Crystal record: Na7Ag5Sb4O16 (P2)

This crystal was derived from Ag3SbO4 (P4122) by replacing 58.3% of the Ag by Na in an ordered pattern.

How was it computed?
HSE06: hybrid DFT (our DFT code), gave the structure
G0W0@r2SCAN: many-body GW (VASP), at the HSE06 geometry

Computing times, on virtual CPUs of a shared AMD EPYC server
Method | k-points | One run
HSE06 (our DFT code) | 3×3×3 | 2.2 min on 4 CPUs
r2SCAN (our DFT code) | 3×3×3 | 95 s on 2 CPUs
SCAN (VASP) | 3×3×3 | not given
MN15-L (VASP) | 3×3×3 | not given
HISS (our DFT code) | 3×3×3 | 4.1 min on 4 CPUs
G0W0@r2SCAN (VASP) | 2×2×1 | not given
One run is the wall time to compute the 32-atom cell from scratch, at fixed geometry with those k-points, plus any analysis of its bands, orbitals and charges, which differs between methods. Semilocal runs correct the energies, forces and stresses of HISS (our DFT code) for a coarse k-mesh, and a single run's time leaves them out.

The G0W0@r2SCAN gap is rough, as its basis and k-mesh aren't fully converged. Spin-orbit coupling is left out of the properties listed below, though the crystal holds Sb.

What does the calculation predict?
Property | HSE06 | G0W0@r2SCAN
Band gap (eV) | 1.98 | 2.21
Formation energy (eV/atom) | −1.254 | n/a
Volume per atom (Å³) | 13.24 | n/a
Harmonic-mean electron mass (m_e) | 0.422 | n/a

In HSE06 the gap is indirect. PBEsol in our DFT code disagrees on the band gap, giving 0.62 eV. Local-orbital PBEsol in the program SIESTA disagrees on the band gap, giving 0.71 eV.

What is known of its stability?
At 0 K, the machine-learned potential SevenNet-0 finds no imaginary vibration in a supercell of 64 atoms.

Where are the atoms?
Monoclinic, P2 (No. 3), with a = 6.855 Å, b = 7.020 Å, c = 8.806 Å, β = 90.1°
O 2e (0.069, 0.303, 0.737), 2e (0.294, 0.077, 0.018), 2e (0.068, 0.693, 0.762), 2e (0.296, 0.919, 0.483), 2e (0.706, 0.483, 0.020), 2e (0.516, 0.303, 0.227), 2e (0.298, 0.516, 0.521), 2e (0.514, 0.697, 0.271)
Na 1a (0, 0.257, 0), 1b (0, 0.742, 1/2), 1a (0, 0.764, 0), 1c (1/2, 0.787, 0), 2e (0.222, 0.500, 0.252), 1d (1/2, 0.214, 1/2)
Ag 2e (0.178, 0.998, 0.743), 2e (0.262, 0.005, 0.253), 1b (0, 0.247, 1/2)
Sb 1c (1/2, 0.270, 0), 2e (0.730, 0.502, 0.250), 1d (1/2, 0.728, 1/2)